Relaxed structures: Ag3Pd

Films of Ag3Pd with (111) faces were cut to different thicknesses. Each has the bulk's composition, and bare surfaces. The in-plane lattice was held at the bulk's, and all atoms relaxed.

The (111) surface of Ag3Pd (Pm-3m), 4.7 Å film, relaxed in PBE (VASP):
8
Lattice="5.7834 0 0 -2.8917 5.0086 0 0 0 15.3611" pbc="T T F"
Ag 1.453 0.83 6.471
Ag 4.33 0.83 6.471
Ag 0 3.348 6.471
Pd 2.892 3.339 6.659
Pd 0 1.67 8.703
Ag 2.892 1.661 8.89
Ag -1.438 4.178 8.89
Ag 1.438 4.178 8.89

The (111) surface of Ag3Pd (Pm-3m), 7.1 Å film, relaxed in PBE (VASP):
12
Lattice="5.7834 0 0 -2.8917 5.0086 0 0 0 17.7222" pbc="T T F"
Ag 1.44 0.838 6.499
Ag 4.344 0.838 6.499
Ag 0 3.332 6.499
Pd 2.892 3.339 6.588
Pd 0 1.67 8.861
Ag 2.892 1.67 8.861
Ag -1.446 4.174 8.861
Ag 1.446 4.174 8.861
Pd 2.892 0 11.135
Ag 0 0.007 11.223
Ag -1.44 2.501 11.223
Ag 1.44 2.501 11.223

The (111) surface of Ag3Pd (Pm-3m), 9.4 Å film, relaxed in PBE (VASP):
16
Lattice="5.7834 0 0 -2.8917 5.0086 0 0 0 20.0832" pbc="T T F"
Ag 1.44 0.838 6.503
Ag 4.344 0.838 6.503
Ag 0 3.332 6.503
Pd 2.892 3.339 6.613
Pd 0 1.67 8.844
Ag 2.892 1.658 8.872
Ag -1.436 4.18 8.872
Ag 1.436 4.18 8.872
Ag 0 0.012 11.211
Pd 2.892 0 11.239
Ag -1.436 2.498 11.211
Ag 1.436 2.498 11.211
Pd 2.892 3.339 13.47
Ag 1.452 0.831 13.581
Ag 4.332 0.831 13.581
Ag 0 3.346 13.581
